Relaxed structures: TiGeO4

Films of TiGeO4 with (010) faces were cut to different thicknesses. Each has the bulk's composition, and bare surfaces. Indices refer to the conventional cell of the ordered crystal (Cmmm). The in-plane lattice was held at the bulk's, and all atoms relaxed.

The (010) surface of TiGeO4 (Cmmm), 6.4 Å film, relaxed in PBEsol (Quantum ESPRESSO):
12
Lattice="2.8928 0 0 0 6.405 0 0 0 18.67" pbc="T T F"
O 1.446 0 6.349
Ge 0 0 7.405
O 0 1.966 7.643
O 0 4.439 7.643
Ti 1.446 3.202 8.008
O 1.446 0 8.863
O 1.446 3.202 9.807
Ti 1.446 0 10.662
O 0 1.237 11.027
O 0 5.168 11.027
Ge 0 3.202 11.265
O 1.446 3.202 12.321

The (010) surface of TiGeO4 (Cmmm), 9.6 Å film, relaxed in PBEsol (Quantum ESPRESSO):
18
Lattice="2.8928 0 0 0 6.405 0 0 0 21.8845" pbc="T T F"
O 1.446 0 6.481
Ge 0 0 7.573
O 0 1.989 7.602
O 0 4.416 7.602
Ti 1.446 3.202 7.861
O 1.446 0 8.972
O 1.446 3.202 9.717
Ti 1.446 0 10.942
O 0 1.318 10.942
Ge 0 3.202 10.942
O 0 5.087 10.942
O 1.446 3.202 12.167
O 1.446 0 12.912
Ti 1.446 3.202 14.024
Ge 0 0 14.312
O 0 1.989 14.282
O 0 4.416 14.282
O 1.446 0 15.403

The (010) surface of TiGeO4 (Cmmm), 12.9 Å film, relaxed in PBEsol (Quantum ESPRESSO):
24
Lattice="2.8928 0 0 0 6.405 0 0 0 25.099" pbc="T T F"
O 1.446 0 6.37
Ge 0 0 7.442
O 0 1.979 7.598
O 0 4.426 7.598
Ti 1.446 3.202 7.922
O 1.446 0 8.868
O 1.446 3.202 9.749
Ti 1.446 0 10.733
O 0 1.286 10.896
O 0 5.119 10.896
Ge 0 3.202 11.078
O 1.446 3.202 12.221
O 1.446 0 12.878
Ge 0 0 14.021
O 0 1.917 14.203
O 0 4.488 14.203
Ti 1.446 3.202 14.366
O 1.446 0 15.35
O 1.446 3.202 16.231
Ti 1.446 0 17.177
O 0 1.223 17.501
O 0 5.182 17.501
Ge 0 3.202 17.657
O 1.446 3.202 18.729
